Relaxed structures: Li2SrSiO4

Shear strain was applied to Li2SrSiO4 between [11-20] and [1-100]. The strain is the decrease of the right angle between them, in hundredths of a radian. Indices refer to the conventional cell of the ordered crystal (P3121). Only the atoms relaxed in the strained cells.

Li2SrSiO4 (P3121), relaxed in PBEsol (VASP):
{"group": "P3_121", "cell": {"a": 5.012, "c": 12.423}, "sites": [["Li", "6c", 0.073, 0.4089, 0.9211], ["O", "6c", 0.0354, 0.4873, 0.5595], ["O", "6c", 0.07, 0.7612, 0.9963], ["Si", "3a", 0, 0.2781, "2/3"], ["Sr", "3b", 0, 0.4192, "1/6"]]}

Li2SrSiO4 (P3121), +1.12% shear strain between [11-20] and [1-100], relaxed in PBEsol (VASP):
24
Lattice="2.5301 4.3543 0 2.4815 -4.3262 0 0 0 -12.4228" pbc="T T T"
O 2.066 -2.997 -12.375
Li 1.198 -1.448 -11.441
O 2.655 -0.135 -11.092
Sr 1.062 1.827 -10.353
O 3.566 2.243 -9.614
Li 3.15 0.337 -9.261
Si 0.69 -1.202 -8.282
O 1.367 0.308 -8.331
O 4.056 -1.013 -8.234
Li 3.148 -2.547 -7.302
O 1.3 -1.954 -6.949
Sr 2.911 0.016 -6.21
O 1.319 1.969 -5.471
Li 3.18 2.585 -5.123
O 4.069 1.06 -4.186
Si 3.185 -3.115 -4.142
O 1.377 -0.299 -4.098
Li 3.141 -0.298 -3.16
O 3.532 -2.207 -2.81
Sr 3.568 2.543 -2.071
O 2.663 0.173 -1.333
Li 1.217 1.467 -0.98
Si 3.618 0.022 0.001
O 2.1 3.003 -0.045

Li2SrSiO4 (P3121), +2.25% shear strain between [11-20] and [1-100], relaxed in PBEsol (VASP):
24
Lattice="2.5547 4.3684 0 2.457 -4.312 0 0 0 -12.4228" pbc="T T T"
O 2.05 -2.994 -12.373
Si 3.619 0.043 -12.421
Li 1.188 -1.439 -11.441
O 2.651 -0.116 -11.093
Sr 1.073 1.836 -10.353
O 3.583 2.261 -9.614
Li 3.154 0.357 -9.261
Si 0.684 -1.198 -8.283
O 1.361 0.313 -8.334
O 4.049 -0.99 -8.233
Li 3.133 -2.528 -7.303
O 1.29 -1.946 -6.947
Sr 2.911 0.032 -6.209
O 1.328 1.976 -5.469
Li 3.196 2.604 -5.125
O 4.076 1.083 -4.185
Si 3.166 -3.096 -4.142
O 1.383 -0.295 -4.101
Li 3.136 -0.278 -3.16
O 3.515 -2.19 -2.81
Sr 3.581 2.565 -2.072
O 2.668 0.192 -1.334
Li 1.227 1.477 -0.98
O 2.117 3.006 -0.043

Li2SrSiO4 (P3121), +3.38% shear strain between [11-20] and [1-100], relaxed in PBEsol (VASP):
24
Lattice="2.5792 4.3826 0 2.4325 -4.2979 0 0 0 -12.4228" pbc="T T T"
O 2.034 -2.991 -12.372
Si 3.62 0.065 -12.42
Li 1.178 -1.43 -11.44
O 2.649 -0.097 -11.094
Sr 3.517 -2.453 -10.353
O 3.6 2.28 -9.615
Li 3.159 0.377 -9.261
Si 0.677 -1.193 -8.283
O 1.355 0.318 -8.337
O 4.041 -0.967 -8.232
Li 3.116 -2.509 -7.304
O 1.28 -1.939 -6.945
Sr 2.912 0.048 -6.208
O 1.337 1.983 -5.468
Li 3.212 2.624 -5.126
O 4.083 1.106 -4.183
Si 3.148 -3.077 -4.143
O 1.388 -0.29 -4.104
Li 3.132 -0.26 -3.159
O 3.497 -2.173 -2.811
Sr 3.592 2.587 -2.073
O 2.674 0.212 -1.336
Li 1.237 1.486 -0.979
O 2.135 3.01 -0.041
